Relaxed structures: MgPb3S4

One point defect at a time was put into MgPb3S4: Mg-on-S antisite (next to 3 Mg and 3 Pb); S vacancy (next to 6 Pb); Pb vacancy (site 2 of 2). The perfect cell has 32 atoms. Its lattice was held, and the atoms relaxed.

MgPb3S4 (R-3m), relaxed in OFR2 (VASP):
{"group": "R-3m", "cell": {"a": 4.033, "c": 40.301}, "sites": [["Mg", "3a", 0, 0, 0], ["Pb", "3b", 0, 0, 0.5], ["Pb", "6c", 0, 0, 0.2546], ["S", "6c", 0, 0, 0.1227], ["S", "6c", 0, 0, 0.3667]]}

MgPb3S4 (R-3m), relaxed in LDA (CP2K):
{"group": "R-3m", "cell": {"a": 3.997, "c": 39.507}, "sites": [["Mg", "3a", 0, 0, 0], ["Pb", "3b", 0, 0, 0.5], ["Pb", "6c", 0, 0, 0.2538], ["S", "6c", 0, 0, 0.123], ["S", "6c", 0, 0, 0.3678]]}

A neutral Mg-on-S antisite (next to 3 Mg and 3 Pb) in MgPb3S4 (R-3m), 32-atom cell, relaxed in r2SCAN (our DFT code):
{"group": "R3m", "cell": {"a": 8.143, "c": 40.72}, "sites": [["Mg", "3a", 0, 0, 0.0054], ["Mg", "3a", 0, 0, 0.3462], ["Mg", "9b", 0.1981, 0.3962, 0.332], ["Pb", "3a", 0, 0, 0.2569], ["Pb", "3a", 0, 0, 0.501], ["Pb", "3a", 0, 0, 0.7487], ["Pb", "9b", 0.1741, 0.3482, 0.8299], ["Pb", "9b", 0.1759, 0.3518, 0.5838], ["Pb", "9b", 0.1805, 0.3609, 0.0767], ["S", "3a", 0, 0, 0.1192], ["S", "3a", 0, 0, 0.6277], ["S", "3a", 0, 0, 0.8729], ["S", "9b", 0.0064, 0.5032, 0.124], ["S", "9b", 0.014, 0.507, 0.369], ["S", "9b", 0.169, 0.338, 0.2146], ["S", "9b", 0.1823, 0.3646, 0.9774]]}

A neutral Mg-on-S antisite (next to 3 Mg and 3 Pb) in MgPb3S4 (R-3m), 32-atom cell, relaxed in PBEsol (VASP):
{"group": "R3m", "cell": {"a": 8.072, "c": 40.174}, "sites": [["Mg", "3a", 0, 0, 0.1528], ["Mg", "3a", 0, 0, 0.4952], ["Mg", "9b", 0.0629, 0.5314, 0.5017], ["Pb", "3a", 0, 0, 0.2436], ["Pb", "3a", 0, 0, 0.7509], ["Pb", "3a", 0, 0, 0.9984], ["Pb", "9b", 0.0155, 0.5077, 0.0023], ["Pb", "9b", 0.0226, 0.5113, 0.2486], ["Pb", "9b", 0.0233, 0.5116, 0.7556], ["S", "3a", 0, 0, 0.3823], ["S", "3a", 0, 0, 0.6282], ["S", "3a", 0, 0, 0.8737], ["S", "9b", 0.0043, 0.5021, 0.6192], ["S", "9b", 0.029, 0.5145, 0.8571], ["S", "9b", 0.1694, 0.3388, 0.7093], ["S", "9b", 0.1724, 0.3449, 0.4644]]}

A neutral Mg-on-S antisite (next to 3 Mg and 3 Pb) in MgPb3S4 (R-3m), 32-atom cell, relaxed in OFR2 (VASP):
{"group": "R3m", "cell": {"a": 8.067, "c": 40.301}, "sites": [["Mg", "3a", 0, 0, 0.0051], ["Mg", "3a", 0, 0, 0.3468], ["Mg", "9b", 0.1979, 0.3957, 0.332], ["Pb", "3a", 0, 0, 0.2567], ["Pb", "3a", 0, 0, 0.5015], ["Pb", "3a", 0, 0, 0.749], ["Pb", "9b", 0.1744, 0.3488, 0.8306], ["Pb", "9b", 0.1771, 0.3543, 0.5846], ["Pb", "9b", 0.1793, 0.3585, 0.0771], ["S", "3a", 0, 0, 0.1181], ["S", "3a", 0, 0, 0.6271], ["S", "3a", 0, 0, 0.8723], ["S", "9b", 0.0058, 0.5029, 0.1239], ["S", "9b", 0.0119, 0.506, 0.3688], ["S", "9b", 0.1689, 0.3378, 0.2143], ["S", "9b", 0.1813, 0.3625, 0.9766]]}

A neutral Mg-on-S antisite (next to 3 Mg and 3 Pb) in MgPb3S4 (R-3m), 32-atom cell, relaxed in LDA (CP2K):
{"group": "R3m", "cell": {"a": 7.994, "c": 39.507}, "sites": [["Mg", "3a", 0, 0, 0.1488], ["Mg", "3a", 0, 0, 0.497], ["Mg", "9b", 0.0577, 0.5289, 0.5018], ["Pb", "3a", 0, 0, 0.2442], ["Pb", "3a", 0, 0, 0.7507], ["Pb", "3a", 0, 0, 0.9986], ["Pb", "9b", 0.0133, 0.5066, 0.0024], ["Pb", "9b", 0.0193, 0.5096, 0.2485], ["Pb", "9b", 0.0235, 0.5117, 0.7559], ["S", "3a", 0, 0, 0.3816], ["S", "3a", 0, 0, 0.6274], ["S", "3a", 0, 0, 0.8739], ["S", "9b", 0.0033, 0.5017, 0.6196], ["S", "9b", 0.0236, 0.5118, 0.8594], ["S", "9b", 0.1697, 0.3395, 0.7086], ["S", "9b", 0.1721, 0.3442, 0.4632]]}

A neutral S vacancy (next to 6 Pb) in MgPb3S4 (R-3m), 32-atom cell, relaxed in r2SCAN (our DFT code):
{"group": "R3m", "cell": {"a": 8.143, "c": 40.72}, "sites": [["Mg", "3a", 0, 0, 0.0001], ["Mg", "9b", 0.002, 0.501, 0.0004], ["Pb", "3a", 0, 0, 0.2546], ["Pb", "3a", 0, 0, 0.5002], ["Pb", "3a", 0, 0, 0.7455], ["Pb", "9b", 0.011, 0.5055, 0.7468], ["Pb", "9b", 0.1672, 0.3344, 0.5875], ["Pb", "9b", 0.1714, 0.3428, 0.8322], ["S", "3a", 0, 0, 0.3678], ["S", "3a", 0, 0, 0.6333], ["S", "3a", 0, 0, 0.8754], ["S", "9b", 0.0001, 0.5, 0.633], ["S", "9b", 0.0006, 0.5003, 0.8769], ["S", "9b", 0.1668, 0.3336, 0.456], ["S", "9b", 0.1676, 0.3352, 0.7007]]}

A neutral S vacancy (next to 6 Pb) in MgPb3S4 (R-3m), 32-atom cell, relaxed in PBEsol (VASP):
{"group": "R3m", "cell": {"a": 8.072, "c": 40.174}, "sites": [["Mg", "3a", 0, 0, 0.9999], ["Mg", "9b", 0.1676, 0.3352, 0.3329], ["Pb", "3a", 0, 0, 0.2545], ["Pb", "3a", 0, 0, 0.4998], ["Pb", "3a", 0, 0, 0.7455], ["Pb", "9b", 0.0013, 0.5007, 0.7459], ["Pb", "9b", 0.01, 0.505, 0.5012], ["Pb", "9b", 0.1723, 0.3446, 0.5864], ["S", "3a", 0, 0, 0.1247], ["S", "3a", 0, 0, 0.3666], ["S", "3a", 0, 0, 0.632], ["S", "9b", 0.0002, 0.5001, 0.8773], ["S", "9b", 0.0019, 0.501, 0.6326], ["S", "9b", 0.1667, 0.3334, 0.7003], ["S", "9b", 0.167, 0.334, 0.4564]]}

A neutral S vacancy (next to 6 Pb) in MgPb3S4 (R-3m), 32-atom cell, relaxed in OFR2 (VASP):
{"group": "R3m", "cell": {"a": 8.067, "c": 40.301}, "sites": [["Mg", "3a", 0, 0, 0], ["Mg", "9b", 0.0016, 0.5008, 0.0004], ["Pb", "3a", 0, 0, 0.2547], ["Pb", "3a", 0, 0, 0.5002], ["Pb", "3a", 0, 0, 0.7454], ["Pb", "9b", 0.0113, 0.5056, 0.7468], ["Pb", "9b", 0.1673, 0.3347, 0.5876], ["Pb", "9b", 0.1717, 0.3434, 0.8321], ["S", "3a", 0, 0, 0.3678], ["S", "3a", 0, 0, 0.6335], ["S", "3a", 0, 0, 0.8754], ["S", "9b", 0, 0.5, 0.6332], ["S", "9b", 0.0006, 0.5003, 0.877], ["S", "9b", 0.1668, 0.3336, 0.456], ["S", "9b", 0.1676, 0.3352, 0.7005]]}

A neutral S vacancy (next to 6 Pb) in MgPb3S4 (R-3m), 32-atom cell, relaxed in LDA (CP2K):
{"group": "R3m", "cell": {"a": 7.994, "c": 39.507}, "sites": [["Mg", "3a", 0, 0, 0.9999], ["Mg", "9b", 0.167, 0.3341, 0.3332], ["Pb", "3a", 0, 0, 0.2537], ["Pb", "3a", 0, 0, 0.4998], ["Pb", "3a", 0, 0, 0.7461], ["Pb", "9b", 0.0016, 0.5008, 0.7465], ["Pb", "9b", 0.0108, 0.5054, 0.5013], ["Pb", "9b", 0.1723, 0.3445, 0.5858], ["S", "3a", 0, 0, 0.125], ["S", "3a", 0, 0, 0.3674], ["S", "3a", 0, 0, 0.6311], ["S", "9b", 0.0003, 0.5001, 0.8769], ["S", "9b", 0.0021, 0.501, 0.6318], ["S", "9b", 0.1668, 0.3335, 0.7012], ["S", "9b", 0.1669, 0.3339, 0.4566]]}

A neutral Pb vacancy (site 2 of 2) in MgPb3S4 (R-3m), 32-atom cell, relaxed in r2SCAN (our DFT code):
{"group": "R-3m", "cell": {"a": 8.143, "c": 40.72}, "sites": [["Mg", "3b", 0, 0, 0.5], ["Mg", "9d", 0, 0.5, 0.5], ["Pb", "6c", 0, 0, 0.2471], ["Pb", "9e", 0, 0.5, 0], ["Pb", "18h", 0.0044, 0.5022, 0.7532], ["S", "6c", 0, 0, 0.1322], ["S", "6c", 0, 0, 0.3769], ["S", "18h", 0.0002, 0.5001, 0.1336], ["S", "18h", 0.0079, 0.504, 0.3788]]}

A neutral Pb vacancy (site 2 of 2) in MgPb3S4 (R-3m), 32-atom cell, relaxed in PBEsol (VASP):
{"group": "R-3m", "cell": {"a": 8.072, "c": 40.174}, "sites": [["Mg", "3b", 0, 0, 0.5], ["Mg", "9d", 0, 0.5, 0.5], ["Pb", "6c", 0, 0, 0.2472], ["Pb", "9e", 0, 0.5, 0], ["Pb", "18h", 0.0045, 0.5022, 0.7532], ["S", "6c", 0, 0, 0.1326], ["S", "6c", 0, 0, 0.3772], ["S", "18h", 0.0014, 0.5007, 0.1334], ["S", "18h", 0.006, 0.503, 0.3784]]}

A neutral Pb vacancy (site 2 of 2) in MgPb3S4 (R-3m), 32-atom cell, relaxed in OFR2 (VASP):
{"group": "R-3m", "cell": {"a": 8.067, "c": 40.301}, "sites": [["Mg", "3b", 0, 0, 0.5], ["Mg", "9d", 0, 0.5, 0.5], ["Pb", "6c", 0, 0, 0.2472], ["Pb", "9e", 0, 0.5, 0], ["Pb", "18h", 0.0044, 0.5022, 0.7533], ["S", "6c", 0, 0, 0.1327], ["S", "6c", 0, 0, 0.3771], ["S", "18h", 0.0009, 0.5004, 0.1336], ["S", "18h", 0.0057, 0.5028, 0.3785]]}

A neutral Pb vacancy (site 2 of 2) in MgPb3S4 (R-3m), 32-atom cell, relaxed in LDA (CP2K):
{"group": "R-3m", "cell": {"a": 7.994, "c": 39.507}, "sites": [["Mg", "3b", 0, 0, 0.5], ["Mg", "9d", 0, 0.5, 0.5], ["Pb", "6c", 0, 0, 0.2481], ["Pb", "9e", 0, 0.5, 0], ["Pb", "18h", 0.0039, 0.5019, 0.7527], ["S", "6c", 0, 0, 0.1317], ["S", "6c", 0, 0, 0.3769], ["S", "18h", 0.0009, 0.5005, 0.1325], ["S", "18h", 0.0057, 0.5029, 0.3781]]}
